Relaxed structures: Ba3SrTa2O9

In Ba3SrTa2O9, every O atom was replaced by S or Se. Each began in the structure of Ba3SrTa2O9, and the atoms and the lattice relaxed within its symmetry.

Ba3SrTa2O9 (P-3m1), relaxed in TM (VASP):
{"group": "P-3m1", "cell": {"a": 5.962, "c": 7.594}, "sites": [["Ba", "1a", 0, 0, 0], ["Ba", "2d", "1/3", "2/3", 0.3092], ["O", "3e", 0, 0.5, 0], ["O", "6i", 0.1772, 0.3543, 0.7002], ["Sr", "1b", 0, 0, 0.5], ["Ta", "2d", "1/3", "2/3", 0.835]]}

Ba3SrTa2O9 (P-3m1), relaxed in vdW-DF (SIESTA):
{"group": "P-3m1", "cell": {"a": 6.074, "c": 7.679}, "sites": [["Ba", "1a", 0, 0, 0], ["Ba", "2d", "1/3", "2/3", 0.3104], ["O", "3e", 0, 0.5, 0], ["O", "6i", 0.1788, 0.3576, 0.6988], ["Sr", "1b", 0, 0, 0.5], ["Ta", "2d", "1/3", "2/3", 0.8341]]}

Ba3SrTa2S9 (P-3m1), unstable to distortion according to a learned potential, relaxed in PBEsol (our DFT code):
{"group": "P-3m1", "cell": {"a": 6.861, "c": 9.723}, "sites": [["Ba", "1a", 0, 0, 0], ["Ba", "2d", "1/3", "2/3", 0.2469], ["S", "3e", 0, 0.5, 0], ["S", "6i", 0.1656, 0.3313, 0.7113], ["Sr", "1b", 0, 0, 0.5], ["Ta", "2d", "1/3", "2/3", 0.8322]]}

Ba3SrTa2S9 (P-3m1), unstable to distortion according to a learned potential, relaxed in r2SCAN+D3(BJ)-ATM (our DFT code):
{"group": "P-3m1", "cell": {"a": 6.963, "c": 9.593}, "sites": [["Ba", "1a", 0, 0, 0], ["Ba", "2d", "1/3", "2/3", 0.2573], ["S", "3e", 0, 0.5, 0], ["S", "6i", 0.1686, 0.3372, 0.7066], ["Sr", "1b", 0, 0, 0.5], ["Ta", "2d", "1/3", "2/3", 0.8308]]}

Ba3SrTa2S9 (P-3m1), unstable to distortion according to a learned potential, relaxed in vdW-DF (SIESTA):
{"group": "P-3m1", "cell": {"a": 7.103, "c": 9.639}, "sites": [["Ba", "1a", 0, 0, 0], ["Ba", "2d", "1/3", "2/3", 0.2622], ["S", "3e", 0, 0.5, 0], ["S", "6i", 0.1703, 0.3406, 0.7036], ["Sr", "1b", 0, 0, 0.5], ["Ta", "2d", "1/3", "2/3", 0.8287]]}

Ba3SrTa2Se9 (P-3m1), unstable to distortion according to a learned potential, relaxed in PBEsol (our DFT code):
{"group": "P-3m1", "cell": {"a": 7.151, "c": 10.255}, "sites": [["Ba", "1a", 0, 0, 0], ["Ba", "2d", "1/3", "2/3", 0.2406], ["Se", "3e", 0, 0.5, 0], ["Se", "6i", 0.1637, 0.3273, 0.7113], ["Sr", "1b", 0, 0, 0.5], ["Ta", "2d", "1/3", "2/3", 0.831]]}

Ba3SrTa2Se9 (P-3m1), unstable to distortion according to a learned potential, relaxed in r2SCAN+D3(BJ)-ATM (our DFT code):
{"group": "P-3m1", "cell": {"a": 7.258, "c": 10.115}, "sites": [["Ba", "1a", 0, 0, 0], ["Ba", "2d", "1/3", "2/3", 0.2497], ["Se", "3e", 0, 0.5, 0], ["Se", "6i", 0.1667, 0.3334, 0.7064], ["Sr", "1b", 0, 0, 0.5], ["Ta", "2d", "1/3", "2/3", 0.8294]]}

Ba3SrTa2Se9 (P-3m1), unstable to distortion according to a learned potential, relaxed in TM (VASP):
{"group": "P-3m1", "cell": {"a": 7.22, "c": 10.199}, "sites": [["Ba", "1a", 0, 0, 0], ["Ba", "2d", "1/3", "2/3", 0.2469], ["Se", "3e", 0, 0.5, 0], ["Se", "6i", 0.1655, 0.331, 0.709], ["Sr", "1b", 0, 0, 0.5], ["Ta", "2d", "1/3", "2/3", 0.8309]]}

Ba3SrTa2Se9 (P-3m1), unstable to distortion according to a learned potential, relaxed in vdW-DF (SIESTA):
{"group": "P-3m1", "cell": {"a": 7.429, "c": 10.171}, "sites": [["Ba", "1a", 0, 0, 0], ["Ba", "2d", "1/3", "2/3", 0.2541], ["Se", "3e", 0, 0.5, 0], ["Se", "6i", 0.1683, 0.3366, 0.7023], ["Sr", "1b", 0, 0, 0.5], ["Ta", "2d", "1/3", "2/3", 0.8259]]}
